Relaxed structures: SnSi3CGe3

In SnSi3CGe3, every Sn atom was replaced by Ta or Pb. Each began in the structure of SnSi3CGe3, and the atoms and the lattice relaxed within its symmetry.

SnSi3CGe3 (Pmm2), relaxed in PBEsol (GPAW):
{"group": "Pmm2", "cell": {"a": 3.701, "b": 7.777, "c": 5.344}, "sites": [["C", "1a", 0, 0, 0.7489], ["Ge", "1b", 0, 0.5, 0.7993], ["Ge", "2h", 0.5, 0.2055, 0.244], ["Si", "1c", 0.5, 0, 0.5731], ["Si", "2g", 0, 0.1991, 0.9684], ["Sn", "1d", 0.5, 0.5, 0.454]]}

SnSi3CGe3 (Pmm2), relaxed in LAK (VASP):
{"group": "Pmm2", "cell": {"a": 3.828, "b": 7.8, "c": 5.434}, "sites": [["C", "1a", 0, 0, 0.7552], ["Ge", "1b", 0, 0.5, 0.7883], ["Ge", "2h", 0.5, 0.2102, 0.2397], ["Si", "1c", 0.5, 0, 0.5634], ["Si", "2g", 0, 0.201, 0.9733], ["Sn", "1d", 0.5, 0.5, 0.4671]]}

SnSi3CGe3 (Pmm2), relaxed in PBE (CP2K):
{"group": "Pmm2", "cell": {"a": 3.739, "b": 7.909, "c": 5.404}, "sites": [["C", "1a", 0, 0, 0.7511], ["Ge", "1b", 0, 0.5, 0.802], ["Ge", "2h", 0.5, 0.2055, 0.2429], ["Si", "1c", 0.5, 0, 0.5703], ["Si", "2g", 0, 0.1967, 0.9688], ["Sn", "1d", 0.5, 0.5, 0.4534]]}

PbSi3CGe3 (Pmm2), unstable to distortion according to a learned potential, relaxed in PBEsol (GPAW):
{"group": "Pmm2", "cell": {"a": 3.615, "b": 7.997, "c": 5.401}, "sites": [["C", "1a", 0, 0, 0.7472], ["Ge", "1b", 0, 0.5, 0.8266], ["Ge", "2h", 0.5, 0.1953, 0.2432], ["Pb", "1d", 0.5, 0.5, 0.4368], ["Si", "1c", 0.5, 0, 0.5741], ["Si", "2g", 0, 0.1932, 0.9645]]}

PbSi3CGe3 (Pmm2), unstable to distortion according to a learned potential, relaxed in LAK (VASP):
{"group": "Pmm2", "cell": {"a": 3.785, "b": 7.949, "c": 5.501}, "sites": [["C", "1a", 0, 0, 0.7524], ["Ge", "1b", 0, 0.5, 0.8078], ["Ge", "2h", 0.5, 0.1997, 0.238], ["Pb", "1d", 0.5, 0.5, 0.4535], ["Si", "1c", 0.5, 0, 0.5672], ["Si", "2g", 0, 0.1958, 0.9715]]}

PbSi3CGe3 (Pmm2), unstable to distortion according to a learned potential, relaxed in PBE (CP2K):
{"group": "Pmm2", "cell": {"a": 3.664, "b": 8.11, "c": 5.458}, "sites": [["C", "1a", 0, 0, 0.7479], ["Ge", "1b", 0, 0.5, 0.8282], ["Ge", "2h", 0.5, 0.1964, 0.2414], ["Pb", "1d", 0.5, 0.5, 0.4391], ["Si", "1c", 0.5, 0, 0.5705], ["Si", "2g", 0, 0.1903, 0.9657]]}

PbSi3CGe3 (Pmm2), held on the lattice of SnSi3CGe3, relaxed in PBEsol (GPAW):
{"group": "Pmm2", "cell": {"a": 3.699, "b": 7.781, "c": 5.344}, "sites": [["C", "1a", 0, 0, 0.745], ["Ge", "1b", 0, 0.5, 0.8164], ["Ge", "2h", 0.5, 0.1945, 0.2403], ["Pb", "1d", 0.5, 0.5, 0.4433], ["Si", "1c", 0.5, 0, 0.5801], ["Si", "2g", 0, 0.1954, 0.9673]]}
